Relaxed structures: Y4SbS3

In Y4SbS3, every Sb atom was replaced by N or As. Each began in the structure of Y4SbS3, and the atoms and the lattice relaxed within its symmetry.

Y4SbS3 (I4/mmm), relaxed in PBEsol (our DFT code):
{"group": "I4/mmm", "cell": {"a": 5.671, "c": 11.25}, "sites": [["S", "2b", 0, 0, 0.5], ["S", "4d", 0, 0.5, 0.25], ["Sb", "2a", 0, 0, 0], ["Y", "4c", 0, 0.5, 0], ["Y", "4e", 0, 0, 0.2618]]}

Y4SbS3 (I4/mmm), relaxed in AM05 (VASP):
{"group": "I4/mmm", "cell": {"a": 5.674, "c": 11.253}, "sites": [["S", "2b", 0, 0, 0.5], ["S", "4d", 0, 0.5, 0.25], ["Sb", "2a", 0, 0, 0], ["Y", "4c", 0, 0.5, 0], ["Y", "4e", 0, 0, 0.2617]]}

Y4SbS3 (I4/mmm), relaxed in BEEF-vdW (VASP):
{"group": "I4/mmm", "cell": {"a": 5.761, "c": 11.419}, "sites": [["S", "2b", 0, 0, 0.5], ["S", "4d", 0, 0.5, 0.25], ["Sb", "2a", 0, 0, 0], ["Y", "4c", 0, 0.5, 0], ["Y", "4e", 0, 0, 0.2612]]}

Y4SbS3 (I4/mmm), relaxed in r2SCAN+SOC (our DFT code):
{"group": "I4/mmm", "cell": {"a": 5.745, "c": 11.389}, "sites": [["S", "2b", 0, 0, 0.5], ["S", "4d", 0, 0.5, 0.25], ["Sb", "2a", 0, 0, 0], ["Y", "4c", 0, 0.5, 0], ["Y", "4e", 0, 0, 0.2611]]}

Y4SbS3 (I4/mmm), relaxed in HSE12s (our DFT code):
{"group": "I4/mmm", "cell": {"a": 5.725, "c": 11.335}, "sites": [["S", "2b", 0, 0, 0.5], ["S", "4d", 0, 0.5, 0.25], ["Sb", "2a", 0, 0, 0], ["Y", "4c", 0, 0.5, 0], ["Y", "4e", 0, 0, 0.2609]]}

Y4SbS3 (I4/mmm), relaxed in HSE06 (our DFT code):
{"group": "I4/mmm", "cell": {"a": 5.726, "c": 11.337}, "sites": [["S", "2b", 0, 0, 0.5], ["S", "4d", 0, 0.5, 0.25], ["Sb", "2a", 0, 0, 0], ["Y", "4c", 0, 0.5, 0], ["Y", "4e", 0, 0, 0.261]]}

Y4SbS3 (I4/mmm), relaxed in optB88-vdW (SIESTA):
{"group": "I4/mmm", "cell": {"a": 5.747, "c": 11.4}, "sites": [["S", "2b", 0, 0, 0.5], ["S", "4d", 0, 0.5, 0.25], ["Sb", "2a", 0, 0, 0], ["Y", "4c", 0, 0.5, 0], ["Y", "4e", 0, 0, 0.2617]]}

Y4NS3 (I4/mmm), relaxed in PBEsol (our DFT code):
{"group": "I4/mmm", "cell": {"a": 5.348, "c": 10.638}, "sites": [["N", "2a", 0, 0, 0], ["S", "2b", 0, 0, 0.5], ["S", "4d", 0, 0.5, 0.25], ["Y", "4c", 0, 0.5, 0], ["Y", "4e", 0, 0, 0.22]]}

Y4NS3 (I4/mmm), relaxed in BEEF-vdW (VASP):
{"group": "I4/mmm", "cell": {"a": 5.425, "c": 10.807}, "sites": [["N", "2a", 0, 0, 0], ["S", "2b", 0, 0, 0.5], ["S", "4d", 0, 0.5, 0.25], ["Y", "4c", 0, 0.5, 0], ["Y", "4e", 0, 0, 0.2174]]}

Y4NS3 (I4/mmm), relaxed in r2SCAN+SOC (our DFT code):
{"group": "I4/mmm", "cell": {"a": 5.411, "c": 10.756}, "sites": [["N", "2a", 0, 0, 0], ["S", "2b", 0, 0, 0.5], ["S", "4d", 0, 0.5, 0.25], ["Y", "4c", 0, 0.5, 0], ["Y", "4e", 0, 0, 0.2184]]}

Y4NS3 (I4/mmm), relaxed in HSE12s (our DFT code):
{"group": "I4/mmm", "cell": {"a": 5.386, "c": 10.702}, "sites": [["N", "2a", 0, 0, 0], ["S", "2b", 0, 0, 0.5], ["S", "4d", 0, 0.5, 0.25], ["Y", "4c", 0, 0.5, 0], ["Y", "4e", 0, 0, 0.2184]]}

Y4NS3 (I4/mmm), relaxed in HSE06 (our DFT code):
{"group": "I4/mmm", "cell": {"a": 5.389, "c": 10.713}, "sites": [["N", "2a", 0, 0, 0], ["S", "2b", 0, 0, 0.5], ["S", "4d", 0, 0.5, 0.25], ["Y", "4c", 0, 0.5, 0], ["Y", "4e", 0, 0, 0.2186]]}

Y4NS3 (I4/mmm), relaxed in optB88-vdW (SIESTA):
{"group": "I4/mmm", "cell": {"a": 5.414, "c": 10.782}, "sites": [["N", "2a", 0, 0, 0], ["S", "2b", 0, 0, 0.5], ["S", "4d", 0, 0.5, 0.25], ["Y", "4c", 0, 0.5, 0], ["Y", "4e", 0, 0, 0.218]]}

Y4AsS3 (I4/mmm), relaxed in PBEsol (our DFT code):
{"group": "I4/mmm", "cell": {"a": 5.541, "c": 11.067}, "sites": [["As", "2a", 0, 0, 0], ["S", "2b", 0, 0, 0.5], ["S", "4d", 0, 0.5, 0.25], ["Y", "4c", 0, 0.5, 0], ["Y", "4e", 0, 0, 0.2519]]}

Y4AsS3 (I4/mmm), relaxed in AM05 (VASP):
{"group": "I4/mmm", "cell": {"a": 5.543, "c": 11.069}, "sites": [["As", "2a", 0, 0, 0], ["S", "2b", 0, 0, 0.5], ["S", "4d", 0, 0.5, 0.25], ["Y", "4c", 0, 0.5, 0], ["Y", "4e", 0, 0, 0.2517]]}

Y4AsS3 (I4/mmm), relaxed in BEEF-vdW (VASP):
{"group": "I4/mmm", "cell": {"a": 5.623, "c": 11.234}, "sites": [["As", "2a", 0, 0, 0], ["S", "2b", 0, 0, 0.5], ["S", "4d", 0, 0.5, 0.25], ["Y", "4c", 0, 0.5, 0], ["Y", "4e", 0, 0, 0.2506]]}

Y4AsS3 (I4/mmm), relaxed in r2SCAN+SOC (our DFT code):
{"group": "I4/mmm", "cell": {"a": 5.609, "c": 11.204}, "sites": [["As", "2a", 0, 0, 0], ["S", "2b", 0, 0, 0.5], ["S", "4d", 0, 0.5, 0.25], ["Y", "4c", 0, 0.5, 0], ["Y", "4e", 0, 0, 0.2506]]}

Y4AsS3 (I4/mmm), relaxed in HSE12s (our DFT code):
{"group": "I4/mmm", "cell": {"a": 5.589, "c": 11.152}, "sites": [["As", "2a", 0, 0, 0], ["S", "2b", 0, 0, 0.5], ["S", "4d", 0, 0.5, 0.25], ["Y", "4c", 0, 0.5, 0], ["Y", "4e", 0, 0, 0.2511]]}

Y4AsS3 (I4/mmm), relaxed in HSE06 (our DFT code):
{"group": "I4/mmm", "cell": {"a": 5.59, "c": 11.155}, "sites": [["As", "2a", 0, 0, 0], ["S", "2b", 0, 0, 0.5], ["S", "4d", 0, 0.5, 0.25], ["Y", "4c", 0, 0.5, 0], ["Y", "4e", 0, 0, 0.251]]}

Y4AsS3 (I4/mmm), relaxed in optB88-vdW (SIESTA):
{"group": "I4/mmm", "cell": {"a": 5.613, "c": 11.211}, "sites": [["As", "2a", 0, 0, 0], ["S", "2b", 0, 0, 0.5], ["S", "4d", 0, 0.5, 0.25], ["Y", "4c", 0, 0.5, 0], ["Y", "4e", 0, 0, 0.2518]]}

Y4AsS3 (I4/mmm), held on the lattice of Y4SbS3, relaxed in r2SCAN (our DFT code):
{"group": "I4/mmm", "cell": {"a": 5.746, "c": 11.391}, "sites": [["As", "2a", 0, 0, 0], ["S", "2b", 0, 0, 0.5], ["S", "4d", 0, 0.5, 0.25], ["Y", "4c", 0, 0.5, 0], ["Y", "4e", 0, 0, 0.2496]]}

Y4AsS3 (I4/mmm), held on the lattice of Y4SbS3, relaxed in PBEsol (our DFT code):
{"group": "I4/mmm", "cell": {"a": 5.671, "c": 11.25}, "sites": [["As", "2a", 0, 0, 0], ["S", "2b", 0, 0, 0.5], ["S", "4d", 0, 0.5, 0.25], ["Y", "4c", 0, 0.5, 0], ["Y", "4e", 0, 0, 0.2512]]}

Y4AsS3 (I4/mmm), held on the lattice of Y4SbS3, relaxed in BEEF-vdW (VASP):
{"group": "I4/mmm", "cell": {"a": 5.761, "c": 11.419}, "sites": [["As", "2a", 0, 0, 0], ["S", "2b", 0, 0, 0.5], ["S", "4d", 0, 0.5, 0.25], ["Y", "4c", 0, 0.5, 0], ["Y", "4e", 0, 0, 0.2494]]}

Y4AsS3 (I4/mmm), held on the lattice of Y4SbS3, relaxed in r2SCAN+SOC (our DFT code):
{"group": "I4/mmm", "cell": {"a": 5.745, "c": 11.389}, "sites": [["As", "2a", 0, 0, 0], ["S", "2b", 0, 0, 0.5], ["S", "4d", 0, 0.5, 0.25], ["Y", "4c", 0, 0.5, 0], ["Y", "4e", 0, 0, 0.2495]]}

Y4AsS3 (I4/mmm), held on the lattice of Y4SbS3, relaxed in HSE12s (our DFT code):
{"group": "I4/mmm", "cell": {"a": 5.725, "c": 11.335}, "sites": [["As", "2a", 0, 0, 0], ["S", "2b", 0, 0, 0.5], ["S", "4d", 0, 0.5, 0.25], ["Y", "4c", 0, 0.5, 0], ["Y", "4e", 0, 0, 0.2503]]}

Y4AsS3 (I4/mmm), held on the lattice of Y4SbS3, relaxed in HSE06 (our DFT code):
{"group": "I4/mmm", "cell": {"a": 5.725, "c": 11.337}, "sites": [["As", "2a", 0, 0, 0], ["S", "2b", 0, 0, 0.5], ["S", "4d", 0, 0.5, 0.25], ["Y", "4c", 0, 0.5, 0], ["Y", "4e", 0, 0, 0.2501]]}

Y4AsS3 (I4/mmm), held on the lattice of Y4SbS3, relaxed in optB88-vdW (SIESTA):
{"group": "I4/mmm", "cell": {"a": 5.747, "c": 11.4}, "sites": [["As", "2a", 0, 0, 0], ["S", "2b", 0, 0, 0.5], ["S", "4d", 0, 0.5, 0.25], ["Y", "4c", 0, 0.5, 0], ["Y", "4e", 0, 0, 0.2509]]}
